Relaxed structures: VAl

Films of VAl with (110) faces were cut to different thicknesses. Each has the bulk's composition, and bare surfaces. Indices refer to the conventional cell of the ordered crystal (P4/mmm). On the cubic axes of the simpler crystal in which Al and V aren't told apart, (110) is of the type {100}. The in-plane lattice was held at the bulk's, and all atoms relaxed.

The (110) surface of VAl (P4/mmm), 3.8 Å film, relaxed in PBE (GPAW):
4
Lattice="4.0189 0 0 0 3.7798 0 0 0 14.8899" pbc="T T F"
Al 0 1.89 6.44
V 2.009 0 6.636
V 2.009 1.89 8.254
Al 0 0 8.45

The (110) surface of VAl (P4/mmm), 7.6 Å film, relaxed in PBE (GPAW):
8
Lattice="4.0189 0 0 0 3.7798 0 0 0 18.6697" pbc="T T F"
Al 0 1.89 6.433
V 2.009 0 6.683
Al 0 0 8.382
V 2.009 1.89 8.401
V 2.009 0 10.269
Al 0 1.89 10.288
V 2.009 1.89 11.987
Al 0 0 12.236

The (110) surface of VAl (P4/mmm), 11.3 Å film, relaxed in PBE (GPAW):
12
Lattice="4.0189 0 0 0 3.7798 0 0 0 22.4496" pbc="T T F"
Al 0 1.89 6.452
V 2.009 0 6.687
Al 0 0 8.396
V 2.009 1.89 8.414
V 2.009 0 10.298
Al 0 1.89 10.282
Al 0 0 12.168
V 2.009 1.89 12.151
V 2.009 0 14.035
Al 0 1.89 14.054
V 2.009 1.89 15.763
Al 0 0 15.997

The (110) surface of VAl (P4/mmm), 15.1 Å film, relaxed in PBE (GPAW):
16
Lattice="4.0189 0 0 0 3.7798 0 0 0 26.2294" pbc="T T F"
Al 0 1.89 6.447
V 2.009 0 6.686
Al 0 0 8.396
V 2.009 1.89 8.412
V 2.009 0 10.293
Al 0 1.89 10.29
Al 0 0 12.177
V 2.009 1.89 12.166
V 2.009 0 14.064
Al 0 1.89 14.053
Al 0 0 15.94
V 2.009 1.89 15.937
V 2.009 0 17.818
Al 0 1.89 17.834
V 2.009 1.89 19.544
Al 0 0 19.782
